Relaxed structures: C24H16N2

In C24H16N2, every H atom was replaced by F or Cl. Each began in the structure of C24H16N2, and the atoms and the lattice relaxed within its symmetry.

C24H16N2 (P21/c), relaxed in r2SCAN+D3(BJ):
{"group": "P2_1/c", "cell": {"a": 17.197, "b": 6.182, "c": 7.248, "beta": 96.34}, "sites": [["C", "4e", 0.0649, 0.2153, 0.6428], ["C", "4e", 0.0845, 0.0684, 0.1696], ["C", "4e", 0.121, 0.0611, 0.7015], ["C", "4e", 0.1935, 0.1302, 0.7815], ["C", "4e", 0.2083, 0.1485, 0.3023], ["C", "4e", 0.285, 0.0668, 0.3831], ["C", "4e", 0.2893, 0.6377, 0.9745], ["C", "4e", 0.3528, 0.1801, 0.3674], ["C", "4e", 0.3596, 0.7257, 0.0407], ["C", "4e", 0.427, 0.0941, 0.4347], ["C", "4e", 0.4308, 0.6159, 0.0216], ["C", "4e", 0.4965, 0.2045, 0.415], ["H", "4e", 0.0073, 0.1701, 0.5793], ["H", "4e", 0.0419, 0.5564, 0.6262], ["H", "4e", 0.1098, 0.6109, 0.187], ["H", "4e", 0.2352, 0.7206, 0.992], ["H", "4e", 0.2381, 0.0137, 0.8288], ["H", "4e", 0.3511, 0.1653, 0.7962], ["H", "4e", 0.3621, 0.6187, 0.6099], ["H", "4e", 0.494, 0.1377, 0.849], ["N", "4e", 0.1536, 0.5008, 0.748]]}

C24H16N2 (P21/c), relaxed in r2SCAN+rVV10:
{"group": "P2_1/c", "cell": {"a": 17.187, "b": 6.183, "c": 7.219, "beta": 96.23}, "sites": [["C", "4e", 0.0648, 0.2153, 0.6424], ["C", "4e", 0.0843, 0.0683, 0.1692], ["C", "4e", 0.1208, 0.061, 0.7013], ["C", "4e", 0.1933, 0.1302, 0.7818], ["C", "4e", 0.2081, 0.1484, 0.3023], ["C", "4e", 0.2849, 0.067, 0.3838], ["C", "4e", 0.2892, 0.6377, 0.9752], ["C", "4e", 0.3527, 0.1804, 0.3676], ["C", "4e", 0.3595, 0.7257, 0.0413], ["C", "4e", 0.427, 0.0942, 0.4347], ["C", "4e", 0.4308, 0.6158, 0.022], ["C", "4e", 0.4966, 0.2047, 0.415], ["H", "4e", 0.007, 0.1702, 0.5785], ["H", "4e", 0.0418, 0.5566, 0.6257], ["H", "4e", 0.1095, 0.6112, 0.1867], ["H", "4e", 0.2349, 0.7206, 0.993], ["H", "4e", 0.238, 0.0135, 0.8293], ["H", "4e", 0.351, 0.1648, 0.7962], ["H", "4e", 0.362, 0.6184, 0.6107], ["H", "4e", 0.494, 0.1372, 0.8488], ["N", "4e", 0.1535, 0.5009, 0.7479]]}

C24F16N2 (P21/c), relaxed in rVV10:
{"group": "P2_1/c", "cell": {"a": 17.328, "b": 6.99, "c": 8.134, "beta": 92.38}, "sites": [["C", "4e", 0.0771, 0.2201, 0.6803], ["C", "4e", 0.1023, 0.0896, 0.1902], ["C", "4e", 0.123, 0.0833, 0.7615], ["C", "4e", 0.1923, 0.142, 0.842], ["C", "4e", 0.2134, 0.1649, 0.3411], ["C", "4e", 0.2867, 0.0914, 0.4168], ["C", "4e", 0.2871, 0.5831, 0.0077], ["C", "4e", 0.3543, 0.673, 0.0582], ["C", "4e", 0.3576, 0.1739, 0.3913], ["C", "4e", 0.4279, 0.5918, 0.0287], ["C", "4e", 0.4295, 0.0925, 0.4467], ["C", "4e", 0.4983, 0.6772, 0.0773], ["F", "4e", 0.0124, 0.1687, 0.5946], ["F", "4e", 0.0584, 0.5459, 0.6129], ["F", "4e", 0.1017, 0.6001, 0.2618], ["F", "4e", 0.2192, 0.6586, 0.0501], ["F", "4e", 0.236, 0.0089, 0.9214], ["F", "4e", 0.3491, 0.6613, 0.6438], ["F", "4e", 0.359, 0.1646, 0.7987], ["F", "4e", 0.4965, 0.6486, 0.6514], ["N", "4e", 0.1663, 0.0341, 0.2661]]}

C24F16N2 (P21/c), relaxed in r2SCAN+rVV10:
{"group": "P2_1/c", "cell": {"a": 17.082, "b": 6.954, "c": 8.055, "beta": 91.83}, "sites": [["C", "4e", 0.0758, 0.2194, 0.6801], ["C", "4e", 0.1012, 0.0906, 0.1909], ["C", "4e", 0.1215, 0.0824, 0.7616], ["C", "4e", 0.1909, 0.1403, 0.8428], ["C", "4e", 0.212, 0.1666, 0.343], ["C", "4e", 0.2854, 0.582, 0.0095], ["C", "4e", 0.2855, 0.0934, 0.4196], ["C", "4e", 0.3529, 0.6724, 0.0596], ["C", "4e", 0.357, 0.176, 0.3938], ["C", "4e", 0.4272, 0.5911, 0.0296], ["C", "4e", 0.4293, 0.0932, 0.4481], ["C", "4e", 0.4979, 0.6775, 0.0775], ["F", "4e", 0.0117, 0.1691, 0.5938], ["F", "4e", 0.0581, 0.5436, 0.6133], ["F", "4e", 0.0998, 0.5991, 0.2613], ["F", "4e", 0.2173, 0.6575, 0.0509], ["F", "4e", 0.2342, 0.0076, 0.9208], ["F", "4e", 0.3474, 0.663, 0.6437], ["F", "4e", 0.359, 0.1634, 0.8028], ["F", "4e", 0.4957, 0.6504, 0.6515], ["N", "4e", 0.1652, 0.0356, 0.2681]]}

C24Cl16N2 (P21/c), relaxed in rVV10:
{"group": "P2_1/c", "cell": {"a": 17.783, "b": 7.408, "c": 11.052, "beta": 93.47}, "sites": [["C", "4e", 0.1023, 0.1996, 0.7083], ["C", "4e", 0.1256, 0.1202, 0.1959], ["C", "4e", 0.1443, 0.0893, 0.7909], ["C", "4e", 0.2078, 0.1633, 0.8549], ["C", "4e", 0.2279, 0.1573, 0.3313], ["C", "4e", 0.2889, 0.5393, 0.995], ["C", "4e", 0.2966, 0.0784, 0.395], ["C", "4e", 0.3512, 0.6147, 0.0572], ["C", "4e", 0.3678, 0.1284, 0.3647], ["C", "4e", 0.4263, 0.5698, 0.0239], ["C", "4e", 0.4346, 0.0739, 0.4358], ["C", "4e", 0.4931, 0.6504, 0.0759], ["Cl", "4e", 0.0275, 0.111, 0.6203], ["Cl", "4e", 0.0743, 0.5234, 0.5975], ["Cl", "4e", 0.1212, 0.6329, 0.3082], ["Cl", "4e", 0.1989, 0.5825, 0.0379], ["Cl", "4e", 0.2605, 0.035, 0.96], ["Cl", "4e", 0.3341, 0.7356, 0.1875], ["Cl", "4e", 0.3723, 0.2416, 0.2268], ["Cl", "4e", 0.4879, 0.6303, 0.632], ["N", "4e", 0.1863, 0.0521, 0.2545]]}

C24Cl16N2 (P21/c), relaxed in r2SCAN+rVV10:
{"group": "P2_1/c", "cell": {"a": 17.728, "b": 7.394, "c": 11.094, "beta": 93.87}, "sites": [["C", "4e", 0.103, 0.2017, 0.7081], ["C", "4e", 0.1266, 0.1189, 0.1964], ["C", "4e", 0.1447, 0.0915, 0.7905], ["C", "4e", 0.208, 0.1648, 0.8549], ["C", "4e", 0.2281, 0.1565, 0.3318], ["C", "4e", 0.2894, 0.5375, 0.9953], ["C", "4e", 0.2968, 0.0787, 0.3958], ["C", "4e", 0.3517, 0.6132, 0.057], ["C", "4e", 0.3676, 0.1285, 0.3658], ["C", "4e", 0.4265, 0.5688, 0.0239], ["C", "4e", 0.4345, 0.0738, 0.4363], ["C", "4e", 0.4933, 0.6491, 0.0758], ["Cl", "4e", 0.0286, 0.1146, 0.6205], ["Cl", "4e", 0.0759, 0.5234, 0.5983], ["Cl", "4e", 0.1214, 0.6288, 0.3073], ["Cl", "4e", 0.2, 0.5784, 0.038], ["Cl", "4e", 0.2602, 0.0372, 0.9591], ["Cl", "4e", 0.3351, 0.7324, 0.1857], ["Cl", "4e", 0.3713, 0.2407, 0.2297], ["Cl", "4e", 0.4881, 0.6342, 0.6321], ["N", "4e", 0.187, 0.0516, 0.2553]]}
